Relaxed structures: GeSi3C3Sn

In GeSi3C3Sn, one Sn atom in 4 was replaced by As, Sb or Bi. All runs used one cell of 32 atoms, in which the atoms and the lattice relaxed.

GeSi3C3Sn (Pm), relaxed in r2SCAN+SOC:
{"group": "Pm", "cell": {"a": 5.66, "b": 3.354, "c": 5.881, "beta": 90.04}, "sites": [["C", "1a", 0.859, 0, 0.3496], ["C", "1b", 0.4205, 0.5, 0.1672], ["C", "1b", 0.8558, 0.5, 0.8178], ["Ge", "1a", 0.3535, 0, 0.6633], ["Si", "1a", 0.5253, 0, 0.3071], ["Si", "1a", 0.9433, 0, 0.6636], ["Si", "1b", 0.5237, 0.5, 0.8639], ["Sn", "1b", 0.0188, 0.5, 0.1674]]}

As substituting for Sn in GeSi3C3Sn (Pm), 1 in 4, relaxed in r2SCAN:
32
Lattice="-5.7884 0 5.8903 5.7893 0 5.8914 -5.7888 6.534 -0.0006" pbc="T T T"
C -0.851 1.665 1.064
Si -0.343 0.002 1.92
Ge -3.78 3.333 1.963
C -0.744 0.081 3.761
C -0.933 3.345 3.888
Si -2.822 3.275 4.09
Si -8.418 6.517 4.089
Si -2.822 6.526 4.09
Sn -5.652 1.563 4.902
C -3.345 1.611 4.918
Sn 0.137 1.704 4.902
C 2.444 1.656 4.919
C -8.656 4.9 4.885
Sn -5.765 4.9 4.887
C -3.454 4.9 4.922
As -0.107 4.9 4.874
Si -8.384 4.9 6.627
Si -2.734 1.623 6.679
Si 3.055 1.644 6.679
Si -2.841 4.9 6.677
C -0.971 4.9 6.885
C -0.85 1.602 6.955
C -6.544 4.9 7.036
Si -0.342 3.265 7.81
Si -6.123 3.278 7.941
Ge -9.568 6.468 7.854
Si -6.123 6.523 7.941
Ge 2.013 0.03 7.965
Ge -3.776 3.237 7.964
C -0.744 3.186 9.652
C -6.722 6.456 9.778
Si -2.629 3.284 9.981

As substituting for Sn in GeSi3C3Sn (Pm), 1 in 4, relaxed in PBEsol:
32
Lattice="-5.7771 0 5.8819 5.7812 0 5.8861 -5.7791 6.5115 -0.0021" pbc="T T T"
C -0.844 1.656 1.058
Si -6.134 6.508 1.917
Ge -3.782 3.326 1.968
Ge -3.782 6.441 1.968
C -0.741 0.076 3.767
C -6.52 3.179 3.765
C -0.922 3.333 3.882
Si -2.807 3.263 4.088
Si -8.404 6.501 4.083
Si -2.807 6.504 4.088
Sn -5.631 1.557 4.896
C -3.342 1.606 4.908
Sn 0.148 1.699 4.898
C 2.438 1.65 4.91
C -8.692 4.884 4.867
Sn -5.728 4.884 4.881
C -3.445 4.884 4.913
As -0.08 4.884 4.876
Si -8.368 4.884 6.608
Si -2.722 1.616 6.665
Si 3.057 1.64 6.667
Si -2.831 4.884 6.669
C -0.842 1.599 6.942
C -0.965 4.884 6.881
C -6.526 4.884 7.009
Si -0.353 3.26 7.803
Si -6.122 3.263 7.927
Si -6.122 6.504 7.927
Ge 2.003 0.037 7.959
Ge -3.776 3.219 7.957
C -6.699 6.434 9.764
Si -2.623 3.266 9.97

As substituting for Sn in GeSi3C3Sn (Pm), 1 in 4, relaxed in r2SCAN+SOC:
32
Lattice="-5.7893 0 5.8908 5.7894 0 5.8912 -5.7893 6.5322 -0.0002" pbc="T T T"
C -0.851 1.664 1.064
Si -0.342 0.001 1.92
Ge -3.781 3.331 1.964
C -0.745 0.081 3.762
C -0.933 3.344 3.888
Si -2.822 3.274 4.09
Si -8.419 6.515 4.09
Si -2.822 6.525 4.09
Sn -5.653 1.563 4.903
C -3.346 1.61 4.918
Sn 0.137 1.704 4.903
C 2.443 1.656 4.919
C -8.658 4.899 4.886
Sn -5.766 4.899 4.889
C -3.454 4.899 4.921
As -0.107 4.899 4.874
Si -8.386 4.899 6.627
Si -2.734 1.623 6.679
Si 3.055 1.643 6.679
Si -2.841 4.899 6.677
C -0.971 4.899 6.886
C -0.851 1.602 6.955
C -6.546 4.899 7.036
Si -0.342 3.265 7.811
Si -6.124 3.277 7.941
Ge -9.57 6.467 7.855
Si -6.124 6.521 7.941
Ge 2.012 0.029 7.965
Ge -3.777 3.237 7.965
C -0.744 3.185 9.653
C -6.723 6.454 9.778
Si -2.63 3.283 9.981

Sb substituting for Sn in GeSi3C3Sn (Pm), 1 in 4, relaxed in r2SCAN:
32
Lattice="-5.8102 0 5.9327 5.7906 0 5.9144 -5.8004 6.5671 0.0091" pbc="T T T"
C -0.862 1.654 1.059
Ge -3.796 3.352 1.967
Si -6.16 6.566 1.969
C -0.745 0.078 3.798
C -6.545 3.205 3.807
C -0.964 3.283 3.848
Si 2.963 0 4.094
Si -2.838 3.283 4.104
Si -8.429 6.553 4.124
Sn -5.679 1.586 4.937
C -3.366 1.618 4.948
Sn 0.122 1.697 4.928
C 2.434 1.666 4.938
C -8.632 4.925 4.924
Sn -5.789 4.925 4.929
Sb -0.014 4.925 4.949
C -3.447 4.925 4.955
Si -2.759 1.636 6.715
Si 3.041 1.647 6.705
Si -8.399 4.925 6.678
Si -2.876 4.925 6.734
C -0.872 1.63 6.983
C -1.024 4.925 7.036
C -6.562 4.925 7.09
Si -0.369 3.284 7.883
Ge -9.607 6.499 7.9
Si -0.358 0.013 7.968
Ge 1.995 0.036 8.006
Ge -3.805 3.248 8.015
Si -6.159 3.27 7.977
C -0.974 0.001 9.772
Si -2.638 3.298 10.038

Sb substituting for Sn in GeSi3C3Sn (Pm), 1 in 4, relaxed in PBEsol:
32
Lattice="-5.8073 0 5.9362 5.7715 0 5.902 -5.7894 6.536 0.0171" pbc="T T T"
C -0.858 1.641 1.058
Ge -3.802 3.343 1.973
Si -6.17 6.531 1.989
C -0.746 0.073 3.816
C -6.536 3.195 3.833
C -0.952 3.271 3.844
Si -2.823 3.27 4.105
Si -8.42 6.531 4.127
Si -2.823 6.534 4.105
Sn -5.662 1.573 4.95
C -3.368 1.611 4.939
Sn 0.127 1.695 4.933
C 2.422 1.657 4.922
C -8.702 4.902 4.908
Sn -5.742 4.902 4.936
C -3.44 4.902 4.951
Sb 0.022 4.902 4.979
Si -2.757 1.627 6.702
Si 3.033 1.641 6.685
Si -8.396 4.902 6.662
Si -2.879 4.902 6.734
C -0.876 1.627 6.977
C -6.557 4.902 7.065
C -1.042 4.902 7.063
Si -0.398 3.273 7.891
Ge -9.61 6.461 7.909
Si -0.381 0.015 7.956
Ge 1.969 0.046 7.994
Ge -3.82 3.222 8.011
Si -6.171 3.253 7.974
C -6.759 6.533 9.78
Si -2.649 3.273 10.029

Sb substituting for Sn in GeSi3C3Sn (Pm), 1 in 4, relaxed in r2SCAN+SOC:
32
Lattice="-5.8098 0 5.9324 5.7907 0 5.9146 -5.8003 6.5662 0.0089" pbc="T T T"
C -0.862 1.654 1.059
Si -0.359 -0.001 1.96
Ge -3.796 3.352 1.967
C -0.744 0.079 3.797
C -6.545 3.205 3.806
C -0.964 3.282 3.848
Si 2.962 0 4.095
Si -2.838 3.283 4.104
Si -8.428 6.552 4.124
Sn -5.678 1.586 4.937
C -3.366 1.617 4.948
Sn 0.122 1.697 4.928
C 2.434 1.666 4.939
C -8.629 4.925 4.923
Sn -5.79 4.925 4.929
Sb -0.015 4.925 4.948
C -3.447 4.925 4.955
Si -2.759 1.636 6.714
Si 3.041 1.647 6.705
Si -8.398 4.925 6.677
Si -2.876 4.925 6.734
C -0.871 1.629 6.982
C -1.024 4.925 7.036
C -6.561 4.925 7.09
Si -0.368 3.284 7.883
Ge -9.606 6.498 7.9
Si -0.358 0.013 7.968
Ge 1.996 0.036 8.006
Ge -3.804 3.247 8.015
Si -6.158 3.27 7.977
C -0.974 0.001 9.772
Si -2.638 3.297 10.038

Bi substituting for Sn in GeSi3C3Sn (Pm), 1 in 4, relaxed in r2SCAN:
32
Lattice="-5.8058 0 5.985 5.7504 0 5.9318 -5.7781 6.5868 0.0266" pbc="T T T"
C -0.863 1.63 1.064
Ge -3.787 3.35 1.994
Si -6.16 6.572 2.049
C -0.95 3.238 3.808
C -0.763 0.053 3.87
C -6.541 3.241 3.897
Si 2.977 0.006 4.096
Si -2.801 3.287 4.122
Si -8.429 6.575 4.165
Sn -5.683 1.601 4.988
C -3.368 1.625 4.977
Sn 0.095 1.693 4.962
C 2.41 1.668 4.951
C -8.785 4.94 4.961
Sn -5.706 4.94 4.986
C -3.392 4.94 4.995
Bi 0.093 4.94 5.016
Si -2.772 1.647 6.749
Si 3.006 1.646 6.723
Si -8.423 4.94 6.727
Si -2.86 4.94 6.8
C -0.891 1.663 7.022
C -6.579 4.94 7.101
C -1.061 4.94 7.23
Si -0.39 0.028 7.981
Ge 1.958 0.038 8.022
Si -6.168 3.266 8.008
Ge -3.82 3.256 8.049
Si -0.409 3.309 7.981
Ge -9.592 6.531 7.979
C -0.978 0.056 9.767
Si -2.678 3.305 10.096

Bi substituting for Sn in GeSi3C3Sn (Pm), 1 in 4, relaxed in PBEsol:
32
Lattice="-5.7992 0 5.9834 5.7396 0 5.9262 -5.7694 6.5537 0.0286" pbc="T T T"
C -0.857 1.621 1.058
Ge -3.791 3.34 1.998
Si -6.166 6.54 2.054
C -0.944 3.226 3.808
C -0.758 0.056 3.877
C -6.528 3.221 3.906
Si 2.976 0.003 4.096
Si -2.794 3.274 4.125
Si -8.414 6.552 4.163
C 2.402 1.658 4.941
C -8.799 4.915 4.946
Sn -5.663 1.585 4.994
C -3.368 1.619 4.969
Sn 0.106 1.692 4.965
Sn -5.686 4.915 4.985
C -3.393 4.915 4.989
Bi 0.117 4.915 5.036
Si -2.763 1.636 6.737
Si 3.006 1.641 6.708
Si -8.407 4.915 6.712
Si -2.862 4.915 6.793
C -0.886 1.656 7.013
C -6.564 4.915 7.085
C -1.071 4.915 7.239
Si -0.404 0.028 7.974
Ge 1.943 0.046 8.021
Si -6.173 3.249 8.003
Ge -3.826 3.231 8.049
Si -0.427 3.29 7.98
Ge -9.59 6.491 7.981
C -0.974 0.051 9.763
Si -2.675 3.279 10.089

Bi substituting for Sn in GeSi3C3Sn (Pm), 1 in 4, relaxed in r2SCAN+SOC:
32
Lattice="-5.8071 0 5.984 5.7537 0 5.9328 -5.7804 6.5861 0.0256" pbc="T T T"
C -0.863 1.631 1.064
Ge -3.788 3.35 1.993
Si -6.16 6.572 2.046
C -0.954 3.234 3.807
C -0.761 0.055 3.868
C -6.541 3.238 3.894
Si 2.974 0.007 4.097
Si -2.806 3.286 4.122
Si -8.429 6.573 4.164
Sn -5.684 1.599 4.987
C -3.369 1.624 4.978
Sn 0.097 1.694 4.962
C 2.411 1.669 4.952
C -8.771 4.94 4.961
Sn -5.712 4.94 4.984
C -3.394 4.94 4.995
Bi 0.086 4.94 5.009
Si -2.772 1.646 6.75
Si 3.008 1.647 6.724
Si -8.423 4.94 6.726
Si -2.862 4.94 6.8
C -0.89 1.662 7.022
C -6.578 4.94 7.103
C -1.063 4.94 7.231
Si -0.387 0.028 7.98
Ge 1.962 0.038 8.025
Si -6.168 3.265 8.006
Si -0.407 3.308 7.979
Ge -9.595 6.529 7.977
Ge -3.819 3.255 8.05
C -0.981 0.059 9.766
Si -2.676 3.306 10.097
